Crystal record: CsSn4As3 (P4/mmm)

This crystal was derived from CsCd4As3 (P4/mmm) by replacing Cd by Sn.

We optimised the atoms and lattice with plane-wave PBE in VASP, keeping the symmetry. For comparison we relaxed it with the machine-learned potential PET-MAD-S 1.6.

Computing times, on virtual CPUs of a shared server
Method | k-points | One run
PBE (VASP) | 9×9×4 | 4.1 min on 1 CPU
PET-MAD-S 1.6 | n/a | under 1 s on 1 CPU
One run is the wall time to compute the 8-atom cell from scratch, at fixed geometry with those k-points, plus any analysis of its bands, orbitals and charges, which differs between methods.

A machine-learned potential finds that this structure, once disturbed, distorts and gains at least 77 meV per atom. The density of states is a broadened average over interpolated bands, and can be 20% or more from the value at the Fermi level itself. The orbitals' densities at the program's own Fermi level add up to more than the PBE density of states. Two such values in three are over 10% too low, and some by half.

The crystal is tetragonal (P4/mmm). Its primitive cell in JSON:
{"lattice_angstrom": [[4.9815, 0.0, 0.0], [0.0, 4.9815, 0.0], [0.0, 0.0, 11.0245]], "species": ["As", "As", "As", "Sn", "Sn", "Sn", "Sn", "Cs"], "fractional": [[0.5, 0.5, 0.7073], [0.5, 0.5, 0.2927], [0.0, 0.0, 0.0], [0.5, 0.0, 0.8378], [0.0, 0.5, 0.8378], [0.5, 0.0, 0.1622], [0.0, 0.5, 0.1622], [0.0, 0.0, 0.5]]}

At 0 K, PBE finds no imaginary vibration at the zone centre, though PET-MAD-S 1.6 finds it unstable, with imaginary vibration at the zone centre (down to 64i cm⁻¹).

Property | Method and value
Formation energy (eV/atom) | PBE gives −0.073, PET-MAD-S 1.6 gives −0.008
Volume per atom (Å³) | PBE gives 34.20, PET-MAD-S 1.6 gives 31.92
Density of states at E_F (states/eV per atom) | PBE gives 0.24
Highest phonon at Γ (cm⁻¹) | PBE gives 146, PET-MAD-S 1.6 gives 166

It has no band gap in PBE, and the states at the Fermi level are mainly Sn p and As p.